Monoclinic Ge2Sn2TeSSe2 from first principles

Ge2Sn2TeSSe2 was built from PbSnSSe (Cm; itself made from PbS by substitution) by replacing Pb by Ge, then replacing 50% of the S by Te in an ordered pattern.

Method
The geometry is from PBEsol (our DFT code, 420 eV cutoff) under symmetry constraints. Single-point runs followed with the hybrid HSE06 (our DFT code) and r2SCAN (GPAW). Values from the machine-learned potential SevenNet-0 follow a separate relaxation.

Computing times, on virtual CPUs of a shared AMD EPYC server
Method | k-points | One run
PBEsol (our DFT code) | 7×7×7 | 2.3 min on 1 CPU
r2SCAN (GPAW) | 7×7×7 | not given
TASK (VASP) | 7×7×7 | not given
HSE03 (our DFT code) | 4×4×4 | 1.7 min on 2 CPUs
HSE06 (our DFT code) | 4×4×4 | 1.8 min on 2 CPUs
SevenNet-0 | n/a | under 1 s on 1 CPU
One run is the wall time to compute the 8-atom cell from scratch, at fixed geometry with those k-points, plus any analysis of its bands, orbitals and charges, which differs between methods.

Spin-orbit coupling is left out of the properties listed below, though the crystal holds Te. The formation energy's elemental references include the S8 molecule.

Structure
{"space_group": "Cm (No. 8)", "abc_angstrom": [14.012, 4.077, 8.369], "angles": [90, 124.68, 90], "sites": [["Te", "2a", 0.6281, 0, 0.76], ["S", "2a", 0.6528, 0, 0.3107], ["Se", "2a", 0.3574, 0, 0.7504], ["Se", "2a", 0.3563, 0, 0.2266], ["Sn", "2a", 0.8793, 0, 0.4795], ["Sn", "2a", 0.1203, 0, 0.0174], ["Ge", "2a", 0.8648, 0, 0.9656], ["Ge", "2a", 0.1411, 0, 0.4898]]}

Stability
The polar vibrations of monochalcogenides of Ge, Sn or Pb are sensitive to the pseudopotential, the basis and, with a narrow gap or none, the k-mesh. Under one functional, two programs can differ on them by tens of cm⁻¹, and even on whether the cell is stable, so a difference between methods needn't come from the functional. At 0 K, PBEsol finds no imaginary vibration at the zone centre. Its PBEsol energy of mixing from GeSnSSe and GeSnTeSe in the Cm structure is +12 meV/atom.

Properties
Property | Method and value
Band gap (eV) | PBEsol gives 0.09, HSE06 gives 0.40, r2SCAN gives 0.21
Formation energy (eV/atom) | PBEsol gives −0.279, SevenNet-0 gives −0.302
Volume per atom (Å³) | PBEsol gives 24.57, SevenNet-0 gives 27.79
Bulk modulus (GPa) | PBEsol gives 28, SevenNet-0 gives 17
Shear modulus (GPa) | PBEsol gives 14, SevenNet-0 gives 8
Debye temperature from elasticity (K) | PBEsol gives 178, SevenNet-0 gives 132